Relaxed structures: TlAlPAs

The amount of Sn in TlAlPAs was varied, by putting it in place of one As atom (next to 1 Al and 3 Tl) in cells of 32 and 16 atoms. In each cell the atoms and the lattice relaxed.

TlAlPAs (P3m1), relaxed in PBE (GPAW):
{"group": "P3m1", "cell": {"a": 4.159, "c": 13.762}, "sites": [["Al", "1a", 0, 0, 0.2503], ["Al", "1a", 0, 0, 0.7483], ["As", "1a", 0, 0, 0.9287], ["As", "1c", "2/3", "1/3", 0.6929], ["P", "1a", 0, 0, 0.4236], ["P", "1c", "2/3", "1/3", 0.2013], ["Tl", "1c", "2/3", "1/3", 0.0102], ["Tl", "1c", "2/3", "1/3", 0.4948]]}

Sn substituting for As (next to 1 Al and 3 Tl) in TlAlPAs (P3m1), 12.5% Sn, spin-polarized, relaxed in PBE (GPAW):
{"group": "P3m1", "cell": {"a": 8.302, "c": 13.97}, "sites": [["Al", "1a", 0, 0, 0.2547], ["Al", "1a", 0, 0, 0.7266], ["Al", "3d", 0.0043, 0.5022, 0.2522], ["Al", "3d", 0.5008, 0.0015, 0.7499], ["As", "1b", "1/3", "2/3", 0.696], ["As", "3d", 0.3391, 0.1695, 0.6872], ["As", "3d", 0.5048, 0.0095, 0.9295], ["P", "1a", 0, 0, 0.4256], ["P", "1b", "1/3", "2/3", 0.1965], ["P", "3d", 0.0053, 0.5026, 0.4228], ["P", "3d", 0.3355, 0.1678, 0.207], ["Sn", "1a", 0, 0, 0.9152], ["Tl", "1b", "1/3", "2/3", 0.0033], ["Tl", "1b", "1/3", "2/3", 0.5003], ["Tl", "3d", 0.3281, 0.164, 0.0201], ["Tl", "3d", 0.3381, 0.169, 0.4917]]}

Sn substituting for As (next to 1 Al and 3 Tl) in TlAlPAs (P3m1), 25% Sn, relaxed in PBE (GPAW):
16
Lattice="4.1369 0 0 -2.0685 3.5827 0 0 0 28.3988" pbc="T T T"
Tl 2.068 1.194 0.113
P 2.068 1.194 2.742
Al 0 0 3.422
P 0 0 5.807
Tl 2.068 1.194 6.796
As 2.068 1.194 9.538
Al 0 0 10.311
Sn 0 0 13.053
Tl 2.068 1.194 14.714
P 2.068 1.194 17.339
Al 0 0 18.029
P 0 0 20.408
Tl 2.068 1.194 21.407
As 2.068 1.194 24.128
Al 0 0 24.903
As 0 0 27.379
